Ba3ZrSn2O9 (P4/mmm)

Ba3ZrSn2O9 was built from Ba3ZrTi2O9 (P4/mmm; itself made from BaTiO3 by substitution) by replacing Ti by Sn.

Method
Structure relaxed by PBEsol in our DFT code. Also run on that structure: the hybrid HSE06 (our DFT code). Relaxed separately: the machine-learned potential MACE-MPA-0.

Computing times, on virtual CPUs of a shared Intel Xeon (Granite Rapids) server
Method | k-points | One run
PBEsol (our DFT code) | 8×8×3 | 38 s on 1 CPU
r2SCAN (our DFT code) | 8×8×3 | 66 s on 1 CPU
HSE06 (our DFT code) | 4×4×2 | 5.3 min on 1 CPU
MACE-MPA-0 | n/a | under 1 s on 1 CPU
One run is the wall time to compute the 15-atom cell from scratch, at fixed geometry with those k-points, plus any analysis of its bands, orbitals and charges, which differs between methods.

Structure
data_Ba3ZrSn2O9
_symmetry_space_group_name_H-M 'P4/mmm'
_symmetry_Int_Tables_number 123
_cell_length_a 4.15
_cell_length_b 4.15
_cell_length_c 12.376
_cell_angle_alpha 90
_cell_angle_beta 90
_cell_angle_gamma 90
loop_
_atom_site_label
_atom_site_fract_x
_atom_site_fract_y
_atom_site_fract_z
O1 0 0.5 0.3336
O2 0 0 0.1686
O3 0 0.5 0
O4 0 0 0.5
Sn1 0 0 0.3341
Zr1 0 0 0
Ba1 0.5 0.5 0.1692
Ba2 0.5 0.5 0.5

Zr has 6 O at 2.08 to 2.09 Å; Sn has 6 O at 2.05 to 2.08 Å.

Properties
Property | Method and value
Band gap (eV) | PBEsol gives 1.60, HSE06 gives 3.21
Formation energy (eV/atom) | PBEsol gives −2.670, MACE-MPA-0 gives −2.680
Volume per atom (Å³) | PBEsol gives 14.21, MACE-MPA-0 gives 14.93
Bulk modulus (GPa) | MACE-MPA-0 gives 137
Harmonic-mean electron mass (m_e) | PBEsol gives 0.256
Harmonic-mean hole mass (m_e) | PBEsol gives 1.83

In PBEsol the gap is indirect; the valence edge is mainly O p; the conduction edge is mainly Sn s. In VASP, PBEsol gives a harmonic-mean hole mass of 1.52 m_e.

Stability
At 0 K, PBEsol finds no imaginary vibration at the zone centre, though MACE-MPA-0 finds it unstable, with imaginary vibration in a supercell of 60 atoms (down to 33i cm⁻¹).